Relaxed structures: GaAl2N3

In GaAl2N3, a fraction x of the Ga atoms was replaced by In. Every composition used one cell of 12 atoms with 2 of these sites, and the atoms and the lattice relaxed.

InGaAl4N6 (Cm), relaxed in r2SCAN:
{"group": "Cm", "cell": {"a": 16.64, "b": 3.18, "c": 5.146, "beta": 90.29}, "sites": [["Al", "2a", 0.1154, 0, 0.9948], ["Al", "2a", 0.227, 0, 0.5024], ["Al", "2a", 0.2768, 0.5, 0.0018], ["Al", "2a", 0.3835, 0.5, 0.5017], ["Ga", "2a", 0.4411, 0, 0.999], ["In", "2a", 0.0548, 0.5, 0.4989], ["N", "2a", 0.0574, 0.5, 0.0816], ["N", "2a", 0.1244, 0, 0.636], ["N", "2a", 0.2238, 0, 0.127], ["N", "2a", 0.2779, 0.5, 0.6268], ["N", "2a", 0.3852, 0.5, 0.1305], ["N", "2a", 0.4327, 0, 0.6196]]}

InGaAl4N6 (Cm), relaxed in PBEsol:
{"group": "Cm", "cell": {"a": 16.637, "b": 3.183, "c": 5.151, "beta": 90.3}, "sites": [["Al", "2a", 0.1152, 0, 0.9956], ["Al", "2a", 0.227, 0, 0.5021], ["Al", "2a", 0.2768, 0.5, 0.0016], ["Al", "2a", 0.3838, 0.5, 0.5015], ["Ga", "2a", 0.4411, 0, 0.9989], ["In", "2a", 0.0548, 0.5, 0.4983], ["N", "2a", 0.0572, 0.5, 0.0824], ["N", "2a", 0.1241, 0, 0.6359], ["N", "2a", 0.2238, 0, 0.1269], ["N", "2a", 0.2778, 0.5, 0.6267], ["N", "2a", 0.3854, 0.5, 0.1301], ["N", "2a", 0.433, 0, 0.62]]}

InAl2N3 (Cmc21), relaxed in r2SCAN:
{"group": "Cmc2_1", "cell": {"a": 3.23, "b": 17.02, "c": 5.225}, "sites": [["Al", "4a", 0, 0.119, 0.0032], ["Al", "4a", 0, 0.2269, 0.4964], ["In", "4a", 0, 0.4418, 0.9988], ["N", "4a", 0, 0.1254, 0.3605], ["N", "4a", 0, 0.223, 0.8697], ["N", "4a", 0, 0.4339, 0.4114]]}

InAl2N3 (Cmc21), relaxed in PBEsol:
{"group": "Cmc2_1", "cell": {"a": 3.234, "b": 16.997, "c": 5.231}, "sites": [["Al", "4a", 0, 0.1187, 0.0027], ["Al", "4a", 0, 0.227, 0.4968], ["In", "4a", 0, 0.4418, 0.9994], ["N", "4a", 0, 0.125, 0.3607], ["N", "4a", 0, 0.2231, 0.8697], ["N", "4a", 0, 0.4342, 0.4106]]}
